Relaxed structures: LaAuAgGe2

The amount of Ni in LaAuAgGe2 was varied, by putting it in place of one Au atom in cells of 45 and 25 atoms. In each cell the atoms and the lattice relaxed.

LaAuAgGe2 (I-4m2), relaxed in PBEsol:
{"group": "I-4m2", "cell": {"a": 4.35, "c": 10.69}, "sites": [["Ag", "2c", 0, 0.5, 0.25], ["Au", "2d", 0, 0.5, 0.75], ["Ge", "4e", 0, 0, 0.3853], ["La", "2a", 0, 0, 0]]}

LaAuAgGe2 (I-4m2), relaxed in r2SCAN+rVV10:
{"group": "I-4m2", "cell": {"a": 4.375, "c": 10.735}, "sites": [["Ag", "2c", 0, 0.5, 0.25], ["Au", "2d", 0, 0.5, 0.75], ["Ge", "4e", 0, 0, 0.386], ["La", "2a", 0, 0, 0]]}

LaAuAgGe2 (I-4m2), relaxed in HSE06:
{"group": "I-4m2", "cell": {"a": 4.387, "c": 10.81}, "sites": [["Ag", "2c", 0, 0.5, 0.25], ["Au", "2d", 0, 0.5, 0.75], ["Ge", "4e", 0, 0, 0.3864], ["La", "2a", 0, 0, 0]]}

LaAuAgGe2 (I-4m2), relaxed in HSE12:
{"group": "I-4m2", "cell": {"a": 4.381, "c": 10.807}, "sites": [["Ag", "2c", 0, 0.5, 0.25], ["Au", "2d", 0, 0.5, 0.75], ["Ge", "4e", 0, 0, 0.3867], ["La", "2a", 0, 0, 0]]}

Ni substituting for Au in LaAuAgGe2 (I-4m2), 11.1% Ni, relaxed in r2SCAN:
{"group": "I-4m2", "cell": {"a": 13.174, "c": 10.715}, "sites": [["Ag", "2d", 0, 0.5, 0.75], ["Ag", "8h", 0.1666, 0.3334, 0.25], ["Ag", "8i", 0, 0.1678, 0.751], ["Au", "8h", 0.1653, 0.3347, 0.75], ["Au", "8i", 0, 0.1697, 0.246], ["Ge", "4e", 0, 0, 0.1148], ["Ge", "8i", 0, 0.3334, 0.8912], ["Ge", "8i", 0, 0.3468, 0.1223], ["Ge", "16j", 0.1665, 0.1666, 0.3854], ["La", "2b", 0, 0, 0.5], ["La", "8g", 0.1668, 0.1668, 0], ["La", "8i", 0, 0.3328, 0.4985], ["Ni", "2c", 0, 0.5, 0.25]]}

Ni substituting for Au in LaAuAgGe2 (I-4m2), 11.1% Ni, relaxed in PBEsol:
{"group": "I-4m2", "cell": {"a": 13.039, "c": 10.614}, "sites": [["Ag", "2d", 0, 0.5, 0.75], ["Ag", "8h", 0.1667, 0.3333, 0.25], ["Ag", "8i", 0, 0.1677, 0.751], ["Au", "8h", 0.1653, 0.3347, 0.75], ["Au", "8i", 0, 0.1698, 0.2458], ["Ge", "4e", 0, 0, 0.1155], ["Ge", "8i", 0, 0.3334, 0.8903], ["Ge", "8i", 0, 0.3467, 0.1228], ["Ge", "16j", 0.1664, 0.1666, 0.3846], ["La", "2b", 0, 0, 0.5], ["La", "8g", 0.1668, 0.1668, 0], ["La", "8i", 0, 0.3329, 0.4984], ["Ni", "2c", 0, 0.5, 0.25]]}

Ni substituting for Au in LaAuAgGe2 (I-4m2), 11.1% Ni, relaxed in r2SCAN+rVV10:
{"group": "I-4m2", "cell": {"a": 13.105, "c": 10.669}, "sites": [["Ag", "2d", 0, 0.5, 0.75], ["Ag", "8h", 0.1667, 0.3333, 0.25], ["Ag", "8i", 0, 0.1678, 0.751], ["Au", "8h", 0.1652, 0.3348, 0.75], ["Au", "8i", 0, 0.1696, 0.2461], ["Ge", "4e", 0, 0, 0.1147], ["Ge", "8i", 0, 0.3334, 0.8913], ["Ge", "8i", 0, 0.3466, 0.1223], ["Ge", "16j", 0.1665, 0.1666, 0.3854], ["La", "2b", 0, 0, 0.5], ["La", "8g", 0.1668, 0.1668, 0], ["La", "8i", 0, 0.3328, 0.4985], ["Ni", "2c", 0, 0.5, 0.25]]}

Ni substituting for Au in LaAuAgGe2 (I-4m2), 11.1% Ni, relaxed in HSE06:
{"group": "I-4m2", "cell": {"a": 13.152, "c": 10.727}, "sites": [["Ag", "2d", 0, 0.5, 0.75], ["Ag", "8h", 0.1669, 0.3331, 0.25], ["Ag", "8i", 0, 0.1679, 0.7509], ["Au", "8h", 0.1652, 0.3348, 0.75], ["Au", "8i", 0, 0.1693, 0.2466], ["Ge", "4e", 0, 0, 0.1145], ["Ge", "8i", 0, 0.3335, 0.8917], ["Ge", "8i", 0, 0.3467, 0.1223], ["Ge", "16j", 0.1666, 0.1666, 0.6143], ["La", "2b", 0, 0, 0.5], ["La", "8g", 0.1668, 0.1668, 0], ["La", "8i", 0, 0.333, 0.4978], ["Ni", "2c", 0, 0.5, 0.25]]}

Ni substituting for Au in LaAuAgGe2 (I-4m2), 20% Ni, relaxed in r2SCAN:
{"group": "I-4", "cell": {"a": 9.798, "c": 10.671}, "sites": [["Ag", "2d", 0, 0.5, 0.75], ["Ag", "8g", 0.1009, 0.8, 0.2488], ["Au", "8g", 0.1044, 0.8001, 0.7539], ["Ge", "4e", 0, 0, 0.3846], ["Ge", "8g", 0.0919, 0.3167, 0.1221], ["Ge", "8g", 0.0986, 0.2997, 0.8902], ["La", "2a", 0, 0, 0], ["La", "8g", 0.1013, 0.2986, 0.4998], ["Ni", "2c", 0, 0.5, 0.25]]}

Ni substituting for Au in LaAuAgGe2 (I-4m2), 20% Ni, relaxed in PBEsol:
{"group": "I-4", "cell": {"a": 9.693, "c": 10.58}, "sites": [["Ag", "2d", 0, 0.5, 0.75], ["Ag", "8g", 0.1009, 0.8001, 0.2489], ["Au", "8g", 0.1042, 0.8001, 0.7539], ["Ge", "4e", 0, 0, 0.384], ["Ge", "8g", 0.0921, 0.3163, 0.1224], ["Ge", "8g", 0.099, 0.2998, 0.8892], ["La", "2a", 0, 0, 0], ["La", "8g", 0.1011, 0.2988, 0.4996], ["Ni", "2c", 0, 0.5, 0.25]]}

Ni substituting for Au in LaAuAgGe2 (I-4m2), 20% Ni, relaxed in r2SCAN+rVV10:
{"group": "I-4", "cell": {"a": 9.749, "c": 10.625}, "sites": [["Ag", "2d", 0, 0.5, 0.75], ["Ag", "8g", 0.101, 0.8002, 0.2488], ["Au", "8g", 0.1042, 0.8001, 0.7538], ["Ge", "4e", 0, 0, 0.3847], ["Ge", "8g", 0.092, 0.3165, 0.122], ["Ge", "8g", 0.0987, 0.2998, 0.8901], ["La", "2a", 0, 0, 0], ["La", "8g", 0.1013, 0.2986, 0.4999], ["Ni", "2c", 0, 0.5, 0.25]]}

Ni substituting for Au in LaAuAgGe2 (I-4m2), 20% Ni, relaxed in HSE06:
{"group": "I-4", "cell": {"a": 9.777, "c": 10.692}, "sites": [["Ag", "2d", 0, 0.5, 0.75], ["Ag", "8g", 0.1012, 0.8006, 0.2489], ["Au", "8g", 0.1036, 0.7998, 0.7534], ["Ge", "4e", 0, 0, 0.3851], ["Ge", "8g", 0.092, 0.3164, 0.1221], ["Ge", "8g", 0.0986, 0.2999, 0.8908], ["La", "2a", 0, 0, 0], ["La", "8g", 0.1011, 0.2989, 0.4991], ["Ni", "2c", 0, 0.5, 0.25]]}

Ni substituting for Au in LaAuAgGe2 (I-4m2), 20% Ni, relaxed in HSE12:
{"group": "I-4", "cell": {"a": 9.765, "c": 10.688}, "sites": [["Ag", "2d", 0, 0.5, 0.75], ["Ag", "8g", 0.1013, 0.8007, 0.2489], ["Au", "8g", 0.1035, 0.7998, 0.7532], ["Ge", "4e", 0, 0, 0.3854], ["Ge", "8g", 0.092, 0.3165, 0.122], ["Ge", "8g", 0.0986, 0.2999, 0.8911], ["La", "2a", 0, 0, 0], ["La", "8g", 0.1011, 0.2989, 0.499], ["Ni", "2c", 0, 0.5, 0.25]]}
